Relaxed structures: C

Biaxial strain was applied to pure C in the (0001) plane. Positive strain is tensile. The atoms and the rest of the lattice relaxed, so that the only stress is the imposed one.

C (P63/mmc), -2% biaxial strain in the (0001) plane, relaxed in PBEsol (ABINIT):
{"group": "P6_3/mmc", "cell": {"a": 2.448, "c": 4.162}, "sites": [["C", "4f", "1/3", "2/3", 0.0632]]}

C (P63/mmc), -1% biaxial strain in the (0001) plane, relaxed in PBEsol (ABINIT):
{"group": "P6_3/mmc", "cell": {"a": 2.473, "c": 4.161}, "sites": [["C", "4f", "1/3", "2/3", 0.063]]}

C (P63/mmc), +1% biaxial strain in the (0001) plane, relaxed in PBEsol (ABINIT):
{"group": "P6_3/mmc", "cell": {"a": 2.523, "c": 4.159}, "sites": [["C", "4f", "1/3", "2/3", 0.0627]]}

C (P63/mmc), +2% biaxial strain in the (0001) plane, relaxed in PBEsol (ABINIT):
{"group": "P6_3/mmc", "cell": {"a": 2.548, "c": 4.158}, "sites": [["C", "4f", "1/3", "2/3", 0.0626]]}

C (P63/mmc), +2% biaxial strain in the (0001) plane, other dimensions held, relaxed in PBEsol (ABINIT):
{"group": "P6_3/mmc", "cell": {"a": 2.548, "c": 4.16}, "sites": [["C", "4f", "1/3", "2/3", 0.0626]]}
